Orthorhombic TaTi2PdSi4 from first principles

TaTi2PdSi4 was derived from ZrTi2NiSi4 (Pmm2; itself made from TiSi by substitution) by replacing Ni by Pd, then replacing Zr by Ta.

Method
PBEsol: plane-wave DFT (GPAW), gave the structure
LAK: meta-GGA DFT (VASP), at the PBEsol geometry

Computing times, on virtual CPUs of a shared server
Method | k-points | One run
PBEsol (GPAW) | 9×5×8 | 1.8 min on 4 CPUs
LAK (VASP) | 9×5×8 | not given
One run is the wall time to compute the 8-atom cell from scratch, at fixed geometry with those k-points, plus any analysis of its bands, orbitals and charges, which differs between methods.

A machine-learned potential finds that this structure, once disturbed, distorts and gains at least 39 meV per atom. The density of states is a broadened average over interpolated bands, and can be 20% or more from the value at the Fermi level itself.

Structure
Orthorhombic, Pmmm (No. 47), with a = 3.668 Å, b = 4.371 Å, c = 7.225 Å
Si 2q (0, 0, 0.257), 2t (1/2, 1/2, 0.257)
Ti 1g (0, 1/2, 1/2), 1b (1/2, 0, 0)
Pd 1d (1/2, 0, 1/2)
Ta 1e (0, 1/2, 0)

Properties
Property | PBEsol | LAK
Formation energy (eV/atom) | −0.459 | n/a
Volume per atom (Å³) | 14.48 | n/a
Density of states at E_F (states/eV per atom) | 0.70 | 0.62

It has no band gap in PBEsol. The machine-learned potential SevenNet-l3i5 has no result, as it relaxes the parent to another structure.